Orthorhombic LiInSi2O6 from first principles

LiInSi2O6 was built from LiInSn2O6 (Pmm2; itself made from PbTiO3 by substitution) by replacing Sn by Si.

How was it computed?
VASP relaxed the cell in PBEsol, with PBE PAW potentials (Li_sv, O, Si, In_d), a 520 eV cutoff, Gaussian smearing of 0.1 eV. A copy was also relaxed with the machine-learned potential MACE-MPA-0.

Computing times, on virtual CPUs of a shared server
Method | k-points | One run
PBEsol (VASP) | 10×4×7 | 2.7 min on 1 CPU
MACE-MPA-0 | n/a | under 1 s on 1 CPU
One run is the wall time to compute the 10-atom cell from scratch, at fixed geometry with those k-points, plus any analysis of its bands, orbitals and charges, which differs between methods.

Where are the atoms?
The crystal is orthorhombic (Pmm2). Its primitive cell in extended XYZ format, in Å:
10
Lattice="3.2024 0 0 0 6.9428 0 0 0 4.6171" pbc="T T T"
Li 0 3.471 3.328
O 1.601 0 2.515
O 0 1.765 2.555
O 1.601 1.384 0.277
O 1.601 3.471 1.965
O 0 5.178 2.555
O 1.601 5.558 0.277
In 0 0 4.077
Si 1.601 1.745 1.89
Si 1.601 5.198 1.89

Li has 4 O at 1.87 to 2.10 Å; In has 8 O at 2.24 to 2.33 Å; Si has 5 O at 1.65 to 1.85 Å.

What does the calculation predict?
Property | PBEsol | MACE-MPA-0
Band gap (eV) | 1.87 | n/a
Formation energy (eV/atom) | −2.292 | −2.326
Volume per atom (Å³) | 10.27 | 10.64
Bulk modulus (GPa) | n/a | 134
Harmonic-mean electron mass (m_e) | 0.423 | n/a

In PBEsol the gap is indirect; the valence edge is mainly O p; the conduction edge is mainly In s and O s.

What has been measured?
A sample of this composition has been made, with a cell that fits C2/c (Redhammer et al., 2004).

What is known of its stability?
At 0 K, MACE-MPA-0 finds no imaginary vibration in a supercell of 40 atoms.